Cd6S2Se3Te (P31m)

The starting structure is that of CdSe (P6_3mc), with 1/6 of the Se replaced by Te and 1/3 of the Se replaced by S in one ordered arrangement.

The geometry is from PBEsol (VASP, 450 eV cutoff) under symmetry constraints. Single-point runs followed with the hybrid HSE06@PBE (GPAW) and TASK (GPAW). Values from the machine-learned potential MACE-MPA-0 follow a separate relaxation.

Computing times, on virtual CPUs of a shared server
Method | k-points | One run
PBEsol (VASP) | 4×4×4 | not given
TASK (GPAW) | 4×4×4 | 9.9 min on 8 CPUs
HSE06@PBE (GPAW) | 2×2×2 | 1.7 min on 4 CPUs
MACE-MPA-0 | n/a | under 1 s on 1 CPU
One run is the wall time to compute the 12-atom cell from scratch, at fixed geometry with those k-points, plus any analysis of its bands, orbitals and charges, which differs between methods.

Spin-orbit coupling is left out of the properties listed below, though the crystal holds Te. The formation energy's elemental references include the S8 molecule.

{"space_group": "P31m (No. 157)", "abc_angstrom": [7.432, 7.432, 7.003], "angles": [90, 90, 120], "sites": [["S", "2b", 0.3333, 0.6667, 0.8771], ["Se", "3c", 0, 0.3418, 0.3752], ["Cd", "2b", 0.3333, 0.6667, 0.5151], ["Cd", "3c", 0, 0.3589, 0.9981], ["Cd", "1a", 0, 0, 0.4753], ["Te", "1a", 0, 0, 0.8753]]}

At 0 K, PBEsol finds no imaginary vibration at the zone centre.

Band gap (eV): PBEsol gives 0.72, HSE06@PBE gives 1.65, TASK gives 2.26
Formation energy (eV/atom): PBEsol gives −0.542, MACE-MPA-0 gives −0.610
Volume per atom (Å³): PBEsol gives 27.92, MACE-MPA-0 gives 29.77
Bulk modulus (GPa): PBEsol gives 53, MACE-MPA-0 gives 42
Harmonic-mean electron mass (m_e): PBEsol gives 0.071, TASK gives 0.165
Harmonic-mean hole mass (m_e): PBEsol gives 0.22, TASK gives 0.39

In PBEsol the gap is direct; the valence edge is mainly Se p and S p.